Relaxed structures: Pt2Bi3P

In Pt2Bi3P, every P atom was replaced by As or Sb. Each began in the structure of Pt2Bi3P, and the atoms and the lattice relaxed within its symmetry.

Pt2Bi3As (P21), relaxed in PBEsol (VASP):
{"group": "P2_1", "cell": {"a": 6.55, "b": 6.544, "c": 6.559, "beta": 92.85}, "sites": [["As", "2a", 0.1193, 0.3747, 0.6264], ["Bi", "2a", 0.1245, 0.1257, 0.1338], ["Bi", "2a", 0.364, 0.8681, 0.6104], ["Bi", "2a", 0.3684, 0.6254, 0.1183], ["Pt", "2a", 0.0019, 0.5158, 0.2747], ["Pt", "2a", 0.4759, 0.4903, 0.7447]]}

Pt2Bi3Sb (P21), relaxed in PBEsol (VASP):
{"group": "P2_1", "cell": {"a": 6.656, "b": 6.659, "c": 6.66, "beta": 91.49}, "sites": [["Bi", "2a", 0.1295, 0.6294, 0.6246], ["Bi", "2a", 0.3677, 0.1285, 0.6184], ["Bi", "2a", 0.3697, 0.3697, 0.1166], ["Pt", "2a", 0.0001, 0.5061, 0.2382], ["Pt", "2a", 0.489, 0.9952, 0.2477], ["Sb", "2a", 0.1244, 0.8712, 0.1238]]}

Pt2Bi3As (P21), held on the lattice of Pt2Bi3P, relaxed in PBEsol (VASP):
{"group": "P2_1", "cell": {"a": 6.486, "b": 6.467, "c": 6.512, "beta": 93.86}, "sites": [["As", "2a", 0.1185, 0.3741, 0.6275], ["Bi", "2a", 0.1242, 0.1266, 0.1347], ["Bi", "2a", 0.3625, 0.8688, 0.6082], ["Bi", "2a", 0.368, 0.6244, 0.1159], ["Pt", "2a", 0.0025, 0.5158, 0.2739], ["Pt", "2a", 0.4766, 0.4903, 0.7446]]}
